Computed properties of HfCo2Au (P4/mmm)

HfCo2Au was modelled from HfRh2Cu (P4/mmm) by replacing Rh by Co, then replacing Cu by Au.

How was it computed?
Our DFT code relaxed the cell in r2SCAN, with our DFT code's soft PAW datasets, plane waves to 500 eV, Gaussian smearing of 0.1 eV. A copy was also relaxed with PBEsol (our DFT code) and the machine-learned potential PET-OMat-S.

Computing times, on virtual CPUs of a shared AMD EPYC server
Method | k-points | One run
r2SCAN (our DFT code) | 9×9×10 | 56 s on 1 CPU
r2SCAN (VASP) | 9×9×10 | not given
PBEsol (our DFT code) | 9×9×10 | 37 s on 1 CPU
r2SCAN+SOC (VASP) | 9×9×10 | not given
r2SCAN+rVV10 (our DFT code) | 9×9×10 | 30 s on 1 CPU
PET-OMat-S | n/a | under 1 s on 1 CPU
PBEsol+DMFT (w2dynamics) | 16×16×16 | not given
One run is the wall time to compute the 4-atom cell from scratch, at fixed geometry with those k-points, plus any analysis of its bands, orbitals and charges, which differs between methods. DMFT's k-points and times are for primitive cells, which can have fewer atoms, and one run covers its bands and all the iterations of its loop.

r2SCAN tends to overstate a metal's moments. The density of states is a broadened average over interpolated bands, and can be 20% or more from the value at the Fermi level itself. The spins were started parallel, and another order may lie lower.

Where are the atoms?
The crystal is tetragonal (P4/mmm). Its primitive cell in POSCAR format:
HfCo2Au
1.0
3.9639 0 0
0 3.9639 0
0 0 3.603
Au Co Hf
1 2 1
Direct
0.5 0.5 0
0 0.5 0.5
0.5 0 0.5
0 0 0

What does the calculation predict?
Formation energy (eV/atom): r2SCAN gives −0.214, PBEsol gives −0.325, PET-OMat-S gives −0.312
Spin moment per atom (μB): r2SCAN gives 0.23, PBEsol gives 0.22
Volume per atom (Å³): r2SCAN gives 14.15, PBEsol gives 13.84, PET-OMat-S gives 14.40
Bulk modulus (GPa): PBEsol gives 209, PET-OMat-S gives 170
Density of states at E_F (states/eV per atom): r2SCAN gives 0.31, PBEsol gives 0.57
Shear modulus (GPa): PBEsol gives 112, PET-OMat-S gives 90

It has no band gap in r2SCAN, and the states at the Fermi level are mainly Co d. LAK in the program VASP has no result, as it relaxes the parent to another structure. The hybrid HSE06 in our DFT code has no result, as it relaxes the parent to another structure. Dynamical mean-field theory (PBEsol+DMFT in w2dynamics; U = 7.3 eV and J = 0.88 eV on Co d) describes the paramagnet at 600 K. Such results depend on U and J. The paramagnet is a Fermi liquid. It has a mass enhancement of 1.7 and no large unscreened d moment.

What is known of its stability?
At 0 K, r2SCAN finds no imaginary vibration at the zone centre.